Relaxed structures: Cd2ZnSeTe2

In Cd2ZnSeTe2, a fraction x of the Te atoms was replaced by S. Every composition used one cell of 12 atoms with 4 of these sites, and the atoms and the lattice relaxed.

Cd2ZnSeTe2 (Cmc21), relaxed in HISS (our DFT code):
{"group": "Cmc2_1", "cell": {"a": 13.309, "b": 7.615, "c": 7.177}, "sites": [["Cd", "8b", 0.1569, 0.1774, 0.9996], ["Se", "4a", 0, 0.3545, 0.8689], ["Te", "8b", 0.1567, 0.1788, 0.3922], ["Zn", "4a", 0, 0.3554, 0.5222]]}

Cd2ZnSeTe2 (Cmc21), relaxed in PBEsol+D3(BJ) (SIESTA):
{"group": "Cmc2_1", "cell": {"a": 13.103, "b": 7.459, "c": 7.022}, "sites": [["Cd", "8b", 0.1562, 0.1783, 0.9998], ["Se", "4a", 0, 0.3539, 0.8666], ["Te", "8b", 0.157, 0.1793, 0.3941], ["Zn", "4a", 0, 0.3562, 0.5203]]}

Cd4Zn2Se2Te3S (P1), relaxed in PBEsol (our DFT code):
12
Lattice="6.4953 -3.7485 0.0077 6.4622 3.6907 0.0207 0.0153 0.0122 7.0135" pbc="T T T"
Zn 6.491 -1.096 0.15
Cd 8.487 2.354 0.268
Se 6.5 -1.099 2.605
Te 4.457 2.378 2.769
S 8.495 2.35 2.8
Cd 4.29 -2.331 3.457
Cd 2.018 1.125 3.457
Zn 6.657 1.155 3.605
Se 6.55 1.091 6.079
Te 8.519 -2.477 6.264
Te 4.42 -2.362 6.258
Cd 4.463 2.391 6.983

Cd4Zn2Se2Te3S (P1), relaxed in r2SCAN (our DFT code):
12
Lattice="6.5625 -3.7875 0.0096 6.5225 3.7178 0.0249 0.0186 0.0144 7.0712" pbc="T T T"
Zn 6.554 -1.111 0.151
Cd 8.563 2.364 0.274
Se 6.572 -1.107 2.624
Te 4.508 2.396 2.796
S 8.576 2.361 2.831
Cd 4.341 -2.351 3.486
Cd 2.037 1.137 3.486
Zn 6.724 1.158 3.639
Se 6.613 1.091 6.13
Te 8.602 -2.503 6.322
Te 4.466 -2.382 6.314
Cd 4.508 2.408 7.041

Cd2ZnSeTeS (Cc), relaxed in PBEsol (our DFT code):
{"group": "Cc", "cell": {"a": 12.71, "b": 7.296, "c": 6.888, "beta": 90.55}, "sites": [["Cd", "4a", 0.1699, 0.1909, 0.9863], ["Cd", "4a", 0.3454, 0.3455, 0.5265], ["S", "4a", 0.3449, 0.3302, 0.8942], ["Se", "4a", 0.4948, 0.1477, 0.3664], ["Te", "4a", 0.1594, 0.1819, 0.3918], ["Zn", "4a", 0.4857, 0.159, 0.0094]]}

Cd2ZnSeTeS (Cc), relaxed in r2SCAN (our DFT code):
{"group": "Cc", "cell": {"a": 12.832, "b": 7.356, "c": 6.945, "beta": 90.65}, "sites": [["Cd", "4a", 0.1696, 0.1907, 0.986], ["Cd", "4a", 0.3457, 0.3458, 0.5266], ["S", "4a", 0.3452, 0.3292, 0.8948], ["Se", "4a", 0.4944, 0.1475, 0.3658], ["Te", "4a", 0.1593, 0.1828, 0.392], ["Zn", "4a", 0.4859, 0.1584, 0.0094]]}

Cd2ZnSeTeS (Cc), relaxed in HISS (our DFT code):
{"group": "Cc", "cell": {"a": 12.784, "b": 7.336, "c": 6.926, "beta": 90.58}, "sites": [["Cd", "4a", 0.1698, 0.1905, 0.9866], ["Cd", "4a", 0.3454, 0.3458, 0.5262], ["S", "4a", 0.3446, 0.33, 0.8939], ["Se", "4a", 0.4947, 0.1485, 0.367], ["Te", "4a", 0.1597, 0.1818, 0.3915], ["Zn", "4a", 0.4858, 0.1589, 0.0095]]}

Cd2ZnSeTeS (Cc), relaxed in PBEsol+D3(BJ) (SIESTA):
{"group": "Cc", "cell": {"a": 12.559, "b": 7.209, "c": 6.795, "beta": 90.76}, "sites": [["Cd", "4a", 0.17, 0.1932, 0.9869], ["Cd", "4a", 0.3471, 0.3458, 0.5271], ["S", "4a", 0.3439, 0.3318, 0.8939], ["Se", "4a", 0.4947, 0.1471, 0.3652], ["Te", "4a", 0.1598, 0.181, 0.3939], ["Zn", "4a", 0.4845, 0.1605, 0.0076]]}

Cd4Zn2Se2TeS3 (P1), relaxed in PBEsol (our DFT code):
12
Lattice="6.2189 -3.615 0.0213 6.1945 3.5725 0.0103 0.0171 -0.0104 6.7741" pbc="T T T"
Cd 2.085 -1.19 0.133
Se 6.234 -1.11 2.473
Te 4.237 2.326 2.65
S 8.199 2.308 2.676
Zn 6.396 1.107 3.444
Cd 1.92 1.088 3.541
Cd 4.141 -2.239 3.554
Se 6.264 1.021 5.888
S 8.14 -2.415 6.086
S 4.248 -2.305 6.077
Cd 10.325 -1.219 6.657
Zn 6.223 -1.277 6.787

Cd4Zn2Se2TeS3 (P1), relaxed in r2SCAN (our DFT code):
12
Lattice="6.2731 -3.6493 0.0256 6.2457 3.6015 0.0123 0.0206 -0.0125 6.8285" pbc="T T T"
Cd 2.104 -1.204 0.136
Se 6.289 -1.118 2.493
Te 4.274 2.345 2.675
S 8.263 2.321 2.705
Zn 6.447 1.111 3.474
Cd 4.179 -2.257 3.583
Cd 1.931 1.098 3.568
Se 6.324 1.019 5.934
S 8.209 -2.441 6.141
S 4.295 -2.326 6.131
Cd 10.422 -1.238 6.714
Zn 6.282 -1.29 6.847

Cd2ZnSeS2 (Cmc21), relaxed in HSE06 (our DFT code):
{"group": "Cmc2_1", "cell": {"a": 12.28, "b": 7.147, "c": 6.729}, "sites": [["Cd", "8b", 0.1679, 0.1651, 0.9862], ["S", "8b", 0.1591, 0.1728, 0.6072], ["Se", "4a", 0, 0.3503, 0.1353], ["Zn", "4a", 0, 0.3266, 0.5032]]}

Cd2ZnSeS2 (Cmc21), relaxed in mBEEF (VASP):
{"group": "Cmc2_1", "cell": {"a": 12.33, "b": 7.163, "c": 6.757}, "sites": [["Cd", "8b", 0.1664, 0.1709, 0.9856], ["S", "8b", 0.1596, 0.1683, 0.6064], ["Se", "4a", 0, 0.3569, 0.137], ["Zn", "4a", 0, 0.3149, 0.5043]]}

Cd2ZnSeS2 (Cmc21), relaxed in HISS (our DFT code):
{"group": "Cmc2_1", "cell": {"a": 12.205, "b": 7.103, "c": 6.691}, "sites": [["Cd", "8b", 0.1679, 0.1651, 0.9861], ["S", "8b", 0.159, 0.1729, 0.6072], ["Se", "4a", 0, 0.3504, 0.1355], ["Zn", "4a", 0, 0.3268, 0.5031]]}
